Relaxed structures: YTaO4

In YTaO4, one O atom in 16 (3-fold site) was replaced by H, As or Br. All runs used one cell of 24 atoms, in which the atoms and the lattice relaxed.

H substituting for O (3-fold site) in YTaO4 (C2/c), 1 in 16, spin-polarized, relaxed in HSE06:
24
Lattice="0.1641 -5.4482 3.8616 0.2324 5.476 3.8981 -6.8908 -0.0433 0.0024" pbc="T T T"
O -2.493 -0.373 0.843
Ta -4.255 1.024 0.969
O -5.949 -0.349 1.063
H -4.545 -2.29 2.485
O -1.049 3.165 2.581
O -4.075 0.281 2.775
Y -2.416 -1.463 2.922
Ta -5.937 -1.084 2.905
Y -5.858 4.004 2.91
O -0.757 0.355 3.051
O -0.357 -2.312 3.321
O -3.781 3.175 3.285
O -2.744 -3.181 4.442
O -6.127 2.294 4.554
Y -0.639 -3.997 4.835
O -5.775 -0.311 4.776
Y -4.052 1.376 4.781
Ta -0.588 1.092 4.867
O -2.373 -0.357 4.971
O -5.428 -3.185 5.194
O -2.006 2.269 5.259
O -0.504 0.355 6.68
Ta -2.242 -1.063 6.787
O -3.983 0.389 6.888

H substituting for O (3-fold site) in YTaO4 (C2/c), 1 in 16, spin-polarized, relaxed in PBEsol:
24
Lattice="0.1668 -5.4265 3.8703 0.2327 5.444 3.8926 -6.8415 -0.0419 -0.0028" pbc="T T T"
O -2.473 -0.367 0.853
Ta -4.226 1.01 0.972
O -5.928 -0.336 1.057
H -4.521 -2.28 2.464
O -1.041 3.128 2.565
O -4.048 0.253 2.789
Y -2.403 -1.462 2.921
Ta -5.894 -1.051 2.915
Y -5.814 3.977 2.91
O -0.763 0.332 3.033
O -0.312 -2.326 3.307
O -3.75 3.136 3.289
O -2.72 -3.155 4.436
O -6.078 2.292 4.522
Y -0.633 -3.989 4.84
O -5.709 -0.309 4.786
Y -4.017 1.378 4.787
Ta -0.582 1.072 4.86
O -2.348 -0.354 4.958
O -5.39 -3.165 5.223
O -1.986 2.269 5.28
O -0.501 0.337 6.689
Ta -2.22 -1.056 6.786
O -3.947 0.37 6.881

H substituting for O (3-fold site) in YTaO4 (C2/c), 1 in 16, spin-polarized, relaxed in r2SCAN:
24
Lattice="0.164 -5.4566 3.8671 0.2323 5.4809 3.8986 -6.8992 -0.0433 0.003" pbc="T T T"
O -2.487 -0.376 0.842
Ta -4.262 1.031 0.973
O -5.962 -0.35 1.073
H -4.558 -2.297 2.469
O -1.05 3.161 2.582
O -4.071 0.285 2.777
Y -2.423 -1.462 2.926
Ta -5.936 -1.099 2.913
Y -5.866 4.014 2.914
O -0.763 0.351 3.056
O -0.348 -2.326 3.32
O -3.787 3.171 3.286
O -2.746 -3.182 4.448
O -6.138 2.303 4.554
Y -0.641 -4.014 4.844
O -5.777 -0.314 4.776
Y -4.059 1.377 4.789
Ta -0.591 1.098 4.868
O -2.381 -0.361 4.978
O -5.437 -3.183 5.202
O -2.01 2.276 5.264
O -0.498 0.356 6.682
Ta -2.246 -1.074 6.793
O -3.997 0.387 6.897

As substituting for O (3-fold site) in YTaO4 (C2/c), 1 in 16, spin-polarized, relaxed in HSE06:
24
Lattice="0.3959 -5.5557 3.6953 0.0674 5.7684 4.0137 -7.117 0.2115 -0.045" pbc="T T T"
O -2.587 -0.313 0.827
Ta -4.334 1.201 0.8
O -6.22 -0.094 0.948
O -1.079 3.57 2.635
O -4.321 0.436 2.674
As -5.036 -2.66 2.849
Y -2.529 -1.329 2.862
Ta -6.281 -0.451 2.858
O -0.743 0.643 2.959
Y -6.009 4.323 2.97
O -0.505 -1.944 3.24
O -3.888 3.439 3.331
O -2.495 -3.215 4.429
O -6.348 2.661 4.445
Y -0.334 -3.855 4.554
O -5.945 0.061 4.688
Y -4.133 1.577 4.66
Ta -0.718 1.392 4.841
O -2.342 -0.148 4.861
O -5.317 -3.09 5.248
O -2.088 2.574 5.172
O -0.576 0.727 6.613
Ta -2.133 -0.867 6.729
O -3.883 0.452 6.777

As substituting for O (3-fold site) in YTaO4 (C2/c), 1 in 16, spin-polarized, relaxed in PBEsol:
24
Lattice="0.375 -5.5168 3.6899 0.0771 5.7226 3.9982 -7.0767 0.1917 -0.0367" pbc="T T T"
O -2.595 -0.303 0.826
Ta -4.289 1.16 0.796
O -6.186 -0.102 0.932
O -5.654 2.438 1.588
O -1.049 3.498 2.604
O -4.288 0.392 2.684
Y -2.56 -1.351 2.846
Ta -6.257 -0.456 2.85
As -5.072 -2.692 2.87
O -0.75 0.657 2.946
Y -5.962 4.287 2.961
O -0.531 -1.928 3.227
O -3.855 3.384 3.327
O -2.494 -3.171 4.414
O -6.287 2.648 4.473
Y -0.329 -3.813 4.551
Y -4.105 1.55 4.649
O -5.929 0.056 4.695
O -2.328 -0.158 4.834
Ta -0.706 1.38 4.834
O -2.081 2.573 5.184
O -0.577 0.693 6.609
Ta -2.121 -0.879 6.697
O -3.866 0.426 6.731

As substituting for O (3-fold site) in YTaO4 (C2/c), 1 in 16, spin-polarized, relaxed in r2SCAN:
24
Lattice="0.3934 -5.5578 3.7055 0.0638 5.7587 4.0072 -7.1331 0.2115 -0.0387" pbc="T T T"
O -2.557 -0.306 0.82
Ta -4.357 1.215 0.804
O -6.252 -0.096 0.953
O -5.735 2.465 1.565
O -1.089 3.54 2.626
O -4.322 0.436 2.668
As -5.047 -2.655 2.844
Y -2.535 -1.326 2.858
Ta -6.299 -0.469 2.865
O -0.762 0.633 2.966
Y -6.034 4.332 2.971
O -0.512 -1.956 3.261
O -3.901 3.428 3.334
O -2.514 -3.205 4.441
O -6.363 2.655 4.449
Y -0.353 -3.874 4.573
O -5.947 0.047 4.693
Y -4.142 1.564 4.664
Ta -0.725 1.392 4.84
O -2.364 -0.156 4.869
O -2.095 2.58 5.187
O -0.559 0.707 6.604
Ta -2.142 -0.885 6.733
O -3.9 0.441 6.793

Br substituting for O (3-fold site) in YTaO4 (C2/c), 1 in 16, spin-polarized, relaxed in HSE06:
24
Lattice="0.3371 -5.5467 3.8725 0.1313 5.6276 4.0002 -7.0418 0.1327 -0.0557" pbc="T T T"
O -2.555 -0.338 0.855
Ta -4.364 1.113 0.898
O -6.17 -0.173 0.966
O -1.077 3.431 2.579
Br -4.807 -2.551 2.686
O -4.252 0.328 2.723
Y -2.36 -1.395 2.887
Ta -6.275 -0.488 2.954
O -0.9 0.547 3.007
Y -5.951 4.187 2.962
O -3.81 3.302 3.331
O -0.361 -2.057 3.388
O -6.254 2.452 4.393
O -2.629 -3.228 4.515
Y -3.974 1.411 4.675
Y -0.504 -3.946 4.819
O -5.814 -0.062 4.877
O -2.332 -0.286 4.997
Ta -0.57 1.176 4.956
O -1.959 2.408 5.305
O -5.381 -3.239 5.376
O -0.544 0.563 6.802
Ta -2.143 -0.962 6.88
O -3.892 0.373 6.973

Br substituting for O (3-fold site) in YTaO4 (C2/c), 1 in 16, spin-polarized, relaxed in PBEsol:
24
Lattice="0.3249 -5.5021 3.8721 0.1351 5.5842 4.0017 -6.9969 0.1223 -0.0508" pbc="T T T"
O -2.553 -0.316 0.856
Ta -4.32 1.09 0.894
O -6.132 -0.196 0.973
O -5.681 2.281 1.54
O -1.06 3.371 2.562
Br -4.82 -2.557 2.706
O -4.22 0.299 2.736
Y -2.374 -1.387 2.886
Ta -6.248 -0.461 2.963
O -0.918 0.554 2.99
Y -5.909 4.15 2.961
O -3.783 3.255 3.336
O -0.37 -2.033 3.401
O -6.195 2.425 4.386
O -2.618 -3.172 4.504
Y -3.942 1.407 4.678
Y -0.502 -3.912 4.818
O -5.759 -0.091 4.872
O -2.315 -0.281 4.994
Ta -0.567 1.166 4.965
O -1.957 2.42 5.337
O -0.522 0.535 6.814
Ta -2.128 -0.956 6.873
O -3.877 0.365 6.957

Br substituting for O (3-fold site) in YTaO4 (C2/c), 1 in 16, spin-polarized, relaxed in r2SCAN:
24
Lattice="0.3376 -5.5502 3.8879 0.1388 5.6208 4.0008 -7.0555 0.1281 -0.0623" pbc="T T T"
O -2.548 -0.338 0.846
Ta -4.367 1.117 0.899
O -6.2 -0.18 0.977
O -1.073 3.411 2.573
Br -4.831 -2.55 2.685
O -4.255 0.322 2.72
Y -2.374 -1.398 2.885
Ta -6.302 -0.478 2.964
O -0.918 0.547 3.001
Y -5.963 4.189 2.96
O -3.812 3.284 3.326
O -0.366 -2.052 3.407
O -6.252 2.432 4.379
O -2.634 -3.224 4.523
Y -3.965 1.399 4.682
Y -0.502 -3.956 4.829
O -5.788 -0.097 4.875
O -2.334 -0.299 5.011
Ta -0.559 1.169 4.969
O -1.957 2.409 5.322
O -5.391 -3.241 5.39
O -0.513 0.544 6.811
Ta -2.142 -0.984 6.89
O -3.901 0.361 6.993
